Relaxed structures: Ge3Si

Biaxial strain was applied to Ge3Si in the (100) plane. Positive strain is tensile. Indices refer to the conventional cell of the ordered crystal (P-4m2). On the cubic axes of the simpler crystal in which Si and Ge aren't told apart, (100) is of the type {110}. The atoms and the rest of the lattice relaxed, so that the only stress is the imposed one.

Ge3Si (P-4m2), -1% biaxial strain in the (100) plane, relaxed in PBEsol (GPAW):
{"group": "Pmm2", "cell": {"a": 3.937, "b": 3.997, "c": 5.553}, "sites": [["Ge", "1a", 0, 0, 0.0011], ["Ge", "1b", 0, 0.5, 0.2547], ["Ge", "1c", 0.5, 0, 0.7432], ["Si", "1d", 0.5, 0.5, 0.501]]}

Ge3Si (P-4m2), -2% biaxial strain in the (100) plane, relaxed in PBEsol (GPAW):
{"group": "Pmm2", "cell": {"a": 3.897, "b": 4.02, "c": 5.497}, "sites": [["Ge", "1a", 0, 0, 0.0024], ["Ge", "1b", 0, 0.5, 0.2536], ["Ge", "1c", 0.5, 0, 0.7418], ["Si", "1d", 0.5, 0.5, 0.5022]]}

Ge3Si (P-4m2), -3% biaxial strain in the (100) plane, relaxed in PBEsol (GPAW):
{"group": "Pmm2", "cell": {"a": 3.858, "b": 4.05, "c": 5.441}, "sites": [["Ge", "1a", 0, 0, 0.0042], ["Ge", "1b", 0, 0.5, 0.252], ["Ge", "1c", 0.5, 0, 0.74], ["Si", "1d", 0.5, 0.5, 0.5038]]}

Ge3Si (P-4m2), -3% biaxial strain in the (100) plane, other dimensions held, relaxed in PBEsol (GPAW):
{"group": "Pmm2", "cell": {"a": 3.858, "b": 3.977, "c": 5.441}, "sites": [["Ge", "1a", 0, 0, 0.0026], ["Ge", "1b", 0, 0.5, 0.2535], ["Ge", "1c", 0.5, 0, 0.7416], ["Si", "1d", 0.5, 0.5, 0.5023]]}
